MnAg (Pm-3m)

MnAg was built from MgAu (Pm-3m) by replacing Au by Ag, then replacing Mg by Mn.

Method
PBEsol: plane-wave DFT (our DFT code), gave the structure
SevenNet-l3i5: machine-learned potential, relaxed for itself
r2SCAN+rVV10: meta-GGA DFT (VASP), relaxed for itself

Computing times, on virtual CPUs of a shared Intel Xeon (Granite Rapids) server
Method | k-points | One run
PBEsol (our DFT code) | 11×11×11 | 15 s on 1 CPU
r2SCAN+rVV10 (VASP) | 11×11×11 | not given
SevenNet-l3i5 | n/a | under 1 s on 1 CPU
One run is the wall time to compute the 2-atom cell from scratch, at fixed geometry with those k-points, plus any analysis of its bands, orbitals and charges, which differs between methods.

PBEsol: This metal's shear constants change too much with the k-mesh or smearing to give. The formation energy's elemental references include antiferromagnetic fcc Mn. Bulk MnAg was computed with parallel spins. At its relaxed geometry under PBEsol, the lower of two antiparallel starts ends about 75 meV per magnetic atom lower, so the moment, gap and stability given are not the ground state's.

Structure
The crystal is cubic (Pm-3m). Its primitive cell in JSON:
{"lattice_angstrom": [[3.1589, 0.0, 0.0], [0.0, 3.1589, 0.0], [0.0, 0.0, 3.1589]], "species": ["Mn", "Ag"], "fractional": [[0.5, 0.5, 0.5], [0.0, 0.0, 0.0]]}

Stability
At 0 K, PBEsol finds no imaginary vibration at the zone centre, though SevenNet-l3i5 finds almost no stiffness against one strain. In PBEsol it is unstable against its elements.

Properties
Formation energy (eV/atom): PBEsol gives 0.415, SevenNet-l3i5 gives 0.266
Spin moment per atom (μB): PBEsol gives 2.03, r2SCAN+rVV10 gives 2.15
Volume per atom (Å³): PBEsol gives 15.76, SevenNet-l3i5 gives 16.45, r2SCAN+rVV10 gives 16.40
Bulk modulus (GPa): PBEsol gives 107, r2SCAN+rVV10 gives 103

It has no band gap in PBEsol, and the states at the Fermi level are mainly Mn d. LDA in the program VASP disagrees on the formation energy, giving 0.632 eV/atom.